Relaxed structures: Al5Ga3P4As4

A uniaxial stress strained Al5Ga3P4As4 along [100]. Positive strain is tensile. Indices refer to the conventional cell of the ordered crystal (P1). The atoms and the rest of the lattice relaxed, so that the only stress is the imposed one.

Al5Ga3P4As4 (P1), -1.5% uniaxial strain along [100], relaxed in PBEsol:
16
Lattice="-6.8596 0.0017 0.0081 -3.0993 2.7524 5.71 1.8619 7.0524 0.0066" pbc="T T T"
Ga 1.85 7.05 0.015
As -4.631 1.275 0.214
As -3.686 4.822 0.251
Al -1.528 4.207 1.578
Al -0.615 7.742 1.587
P -6.203 3.596 2.564
P -5.31 7.136 2.631
Al -4.058 4.9 2.868
Ga -3.118 8.43 2.874
P -2.799 2.691 3.106
P -1.898 6.186 3.125
Al -7.491 2.077 4.141
Ga -6.565 5.582 4.129
As -4.396 5.008 5.502
As -3.462 8.516 5.512
Al -9.004 6.286 5.707

Al5Ga3P4As4 (P1), -1.5% uniaxial strain along [100], relaxed in HSE06:
16
Lattice="-6.8035 -0.0213 -0.0001 -3.0579 2.7578 5.7578 1.8702 7.0966 0.0101" pbc="T T T"
Ga -4.945 7.071 0.029
As -4.601 1.271 0.213
As -3.652 4.834 0.259
Al -1.495 4.219 1.577
Al -0.577 7.787 1.59
P -6.141 3.595 2.592
P -5.242 7.168 2.673
Al -4 4.911 2.885
Ga -3.06 8.471 2.907
P -2.754 2.691 3.108
P -1.85 6.211 3.135
Al -7.429 2.067 4.188
Ga -6.491 5.587 4.158
As -4.331 5.016 5.531
As -3.392 8.551 5.559
Al -8.901 6.29 5.748

Al5Ga3P4As4 (P1), -3% uniaxial strain along [100], relaxed in PBEsol:
16
Lattice="-6.7551 -0.0019 0.0149 -3.0565 2.7693 5.7722 1.8372 7.078 0.0159" pbc="T T T"
Ga -4.929 7.073 0.05
As -4.56 1.282 0.215
As -3.623 4.837 0.258
Al -1.504 4.223 1.603
Al -0.602 7.777 1.619
P -6.104 3.605 2.597
P -5.218 7.163 2.678
Al -3.996 4.919 2.904
Ga -3.067 8.466 2.921
P -2.761 2.705 3.141
P -1.87 6.215 3.166
Al -7.382 2.087 4.192
Ga -6.469 5.596 4.175
As -4.342 5.028 5.568
As -3.416 8.553 5.591
Al -8.871 6.312 5.778

Al5Ga3P4As4 (P1), -4.5% uniaxial strain along [100], relaxed in PBEsol:
16
Lattice="-6.6507 0.0163 0.1041 -3.0928 2.9192 6.1056 1.7897 7.1197 0.1452" pbc="T T T"
As -4.467 1.374 0.255
As -3.619 4.934 0.382
Ga -4.846 7.173 0.802
Al -1.484 3.937 1.447
Al -2.511 0.902 1.809
P -6.046 3.622 2.776
Al -3.899 5.018 2.971
P -5.213 7.34 3.188
P -2.734 2.853 3.277
P -1.95 6.427 3.41
Ga -3.08 8.675 3.693
Ga -6.471 5.476 4.284
Al -7.417 2.365 4.649
As -4.324 5.06 5.791
Al -2.128 6.5 5.887
As -3.443 8.783 6.217

Al5Ga3P4As4 (P1), -4.5% uniaxial strain along [100], other dimensions held, relaxed in PBEsol:
16
Lattice="-6.6507 -0.0003 0.0006 -2.9982 2.7327 5.6508 1.8072 7.0269 -0.002" pbc="T T T"
Ga -4.851 7.022 0.009
As -4.491 1.279 0.196
As -3.564 4.801 0.226
Al -1.479 4.188 1.554
Al -0.587 7.711 1.555
P -6.005 3.572 2.53
P -5.121 7.1 2.586
Ga -4.821 1.371 2.833
Al -3.931 4.876 2.831
P -2.721 2.678 3.074
P -1.839 6.166 3.086
Al -7.259 2.061 4.097
Ga -6.363 5.554 4.077
As -4.269 4.973 5.447
As -3.355 8.473 5.456
Al -8.728 6.252 5.637

Al5Ga3P4As4 (P1), -4.5% uniaxial strain along [100], other dimensions held, relaxed in r2SCAN:
16
Lattice="-6.6138 -0.024 -0.0173 -2.9566 2.733 5.6821 1.8221 7.0827 -0.0075" pbc="T T T"
Ga -4.796 7.051 -0.009
As -4.471 1.273 0.181
As -3.542 4.822 0.218
Al -1.453 4.207 1.538
Al -0.552 7.76 1.537
P -5.96 3.578 2.54
P -5.063 7.136 2.595
Ga -4.782 1.364 2.838
Al -3.882 4.889 2.835
P -2.679 2.675 3.07
P -1.791 6.194 3.084
Al -7.203 2.043 4.124
Ga -6.297 5.571 4.098
As -4.202 4.98 5.463
As -3.282 8.512 5.477
Al -8.644 6.255 5.652

Al5Ga3P4As4 (P1), -4.5% uniaxial strain along [100], other dimensions held, relaxed in HSE06:
16
Lattice="-6.5963 -0.0264 -0.0126 -2.9517 2.7235 5.6963 1.82 7.0601 -0.0079" pbc="T T T"
Ga -4.782 7.025 -0.003
As -4.457 1.266 0.182
As -3.524 4.802 0.217
Al -1.445 4.191 1.547
Al -0.545 7.736 1.543
P -5.941 3.562 2.547
P -5.044 7.113 2.604
Al -3.873 4.873 2.843
Ga -4.77 1.359 2.854
P -2.676 2.666 3.078
P -1.79 6.173 3.092
Al -7.19 2.036 4.139
Ga -6.286 5.549 4.106
As -4.199 4.964 5.479
As -3.277 8.484 5.497
Al -8.622 6.232 5.669
